Relaxed structures: CaH2

Films of CaH2 with (010) faces were cut to different thicknesses. Each has the bulk's composition, and bare surfaces. The in-plane lattice was held at the bulk's, and all atoms relaxed.

The (010) surface of CaH2 (Pnma), 3.6 Å film, relaxed in r2SCAN (VASP):
12
Lattice="6.7711 0 0 0 5.8944 0 0 0 14.7865" pbc="T T F"
H 4.1 2.233 6.22
H 6.057 5.18 6.22
H 1.187 2.651 6.677
H 2.199 5.598 6.677
Ca 6.101 1.439 6.865
Ca 4.056 4.386 6.865
Ca 2.715 1.508 7.922
Ca 0.67 4.455 7.922
H 4.572 0.296 8.11
H 5.584 3.243 8.11
H 0.714 0.714 8.567
H 2.671 3.661 8.567

The (010) surface of CaH2 (Pnma), 3.6 Å film, relaxed in PBE (ABINIT):
12
Lattice="6.767 0 0 0 5.9025 0 0 0 14.7865" pbc="T T F"
H 4.092 2.238 6.223
H 6.059 5.189 6.223
H 1.186 2.653 6.68
H 2.197 5.605 6.68
Ca 6.095 1.442 6.86
Ca 4.055 4.393 6.86
Ca 2.712 1.509 7.927
Ca 0.672 4.461 7.927
H 4.57 0.298 8.106
H 5.581 3.249 8.106
H 0.708 0.713 8.563
H 2.675 3.665 8.563

The (010) surface of CaH2 (Pnma), 5.4 Å film, relaxed in r2SCAN (VASP):
18
Lattice="6.7711 0 0 0 5.8944 0 0 0 16.573" pbc="T T F"
H 4.181 2.197 6.081
H 5.976 5.145 6.081
Ca 6.209 1.441 6.557
Ca 3.948 4.388 6.557
H 1.244 2.735 6.79
H 2.142 5.682 6.79
H 4.616 0.17 8.286
H 0.435 0.733 8.286
Ca 2.627 1.495 8.286
H 5.541 3.117 8.286
H 2.95 3.68 8.286
Ca 0.758 4.442 8.286
H 1.244 2.735 9.783
H 2.142 5.682 9.783
Ca 6.209 1.441 10.016
Ca 3.948 4.388 10.016
H 4.181 2.197 10.492
H 5.976 5.145 10.492

The (010) surface of CaH2 (Pnma), 5.4 Å film, relaxed in PBE (ABINIT):
18
Lattice="6.767 0 0 0 5.9025 0 0 0 16.573" pbc="T T F"
H 4.175 2.205 6.087
H 5.975 5.157 6.087
Ca 6.202 1.443 6.558
Ca 3.948 4.395 6.558
H 1.243 2.735 6.794
H 2.14 5.686 6.794
H 4.618 0.168 8.286
H 0.434 0.734 8.286
Ca 2.626 1.495 8.286
H 5.532 3.119 8.286
H 2.949 3.685 8.286
Ca 0.757 4.447 8.286
H 1.243 2.735 9.779
H 2.14 5.686 9.779
Ca 6.202 1.443 10.015
Ca 3.948 4.395 10.015
H 4.175 2.205 10.486
H 5.975 5.157 10.486

The (010) surface of CaH2 (Pnma), 7.1 Å film, relaxed in r2SCAN (VASP):
24
Lattice="6.7711 0 0 0 5.8944 0 0 0 18.3595" pbc="T T F"
H 4.123 2.224 6.168
H 6.034 5.171 6.168
Ca 6.168 1.483 6.649
Ca 3.988 4.43 6.649
H 1.225 2.768 6.752
H 2.16 5.715 6.752
H 4.607 0.199 8.245
Ca 2.659 1.56 8.162
H 5.549 3.146 8.245
Ca 0.726 4.507 8.162
H 0.489 0.845 8.377
H 2.896 3.792 8.377
H 3.875 2.102 9.982
H 6.282 5.05 9.982
H 1.222 2.749 10.115
H 2.164 5.696 10.115
Ca 6.045 1.387 10.198
Ca 4.112 4.335 10.198
H 4.611 0.18 11.608
H 5.546 3.127 11.608
Ca 2.783 1.464 11.71
Ca 0.603 4.411 11.71
H 0.737 0.723 12.192
H 2.648 3.671 12.192

The (010) surface of CaH2 (Pnma), 7.1 Å film, relaxed in PBE (ABINIT):
24
Lattice="6.767 0 0 0 5.9025 0 0 0 18.3595" pbc="T T F"
H 4.116 2.233 6.172
H 6.035 5.184 6.172
Ca 6.161 1.487 6.649
Ca 3.989 4.438 6.649
H 1.221 2.769 6.752
H 2.162 5.72 6.752
H 4.612 0.2 8.244
Ca 2.661 1.564 8.158
H 5.539 3.151 8.244
Ca 0.722 4.515 8.158
H 0.488 0.847 8.375
H 2.895 3.798 8.375
H 3.872 2.104 9.984
H 6.279 5.056 9.984
H 1.229 2.751 10.115
H 2.155 5.703 10.115
Ca 6.045 1.388 10.202
Ca 4.106 4.339 10.202
H 4.605 0.182 11.607
H 5.546 3.133 11.607
Ca 2.778 1.464 11.71
Ca 0.606 4.416 11.71
H 0.732 0.719 12.187
H 2.651 3.67 12.187

The (010) surface of CaH2 (Pnma), 8.9 Å film, relaxed in r2SCAN (VASP):
30
Lattice="6.7711 0 0 0 5.8944 0 0 0 20.146" pbc="T T F"
H 4.15 2.193 6.126
H 6.007 5.14 6.126
Ca 6.195 1.448 6.6
Ca 3.961 4.395 6.6
H 1.237 2.744 6.779
H 2.149 5.692 6.779
H 4.617 0.165 8.246
Ca 2.645 1.52 8.231
H 5.54 3.113 8.246
Ca 0.741 4.467 8.231
H 0.475 0.798 8.344
H 2.91 3.745 8.344
Ca 6.022 1.394 10.073
H 3.881 2.065 10.073
H 1.164 2.79 10.073
Ca 4.135 4.341 10.073
H 6.276 5.012 10.073
H 2.221 5.737 10.073
H 0.475 0.798 11.802
H 2.91 3.745 11.802
H 4.617 0.165 11.9
Ca 2.645 1.52 11.915
H 5.54 3.113 11.9
Ca 0.741 4.467 11.915
H 1.237 2.744 13.367
H 2.149 5.692 13.367
Ca 6.195 1.448 13.546
Ca 3.961 4.395 13.546
H 4.15 2.193 14.02
H 6.007 5.14 14.02

The (010) surface of CaH2 (Pnma), 8.9 Å film, relaxed in PBE (ABINIT):
30
Lattice="6.767 0 0 0 5.9025 0 0 0 20.146" pbc="T T F"
H 4.144 2.2 6.128
H 6.006 5.151 6.128
Ca 6.189 1.45 6.596
Ca 3.961 4.402 6.596
H 1.235 2.745 6.777
H 2.149 5.696 6.777
H 4.619 0.164 8.242
Ca 2.647 1.522 8.225
H 5.532 3.115 8.242
Ca 0.736 4.474 8.225
H 0.475 0.799 8.339
H 2.909 3.75 8.339
Ca 6.023 1.395 10.073
H 3.879 2.067 10.073
H 1.171 2.796 10.073
Ca 4.127 4.346 10.073
H 6.272 5.018 10.073
H 2.212 5.747 10.073
H 0.475 0.799 11.807
H 2.909 3.75 11.807
H 4.619 0.164 11.904
Ca 2.647 1.522 11.921
H 5.532 3.115 11.904
Ca 0.736 4.474 11.921
H 1.235 2.745 13.369
H 2.149 5.696 13.369
Ca 6.189 1.45 13.55
Ca 3.961 4.402 13.55
H 4.144 2.2 14.018
H 6.006 5.151 14.018
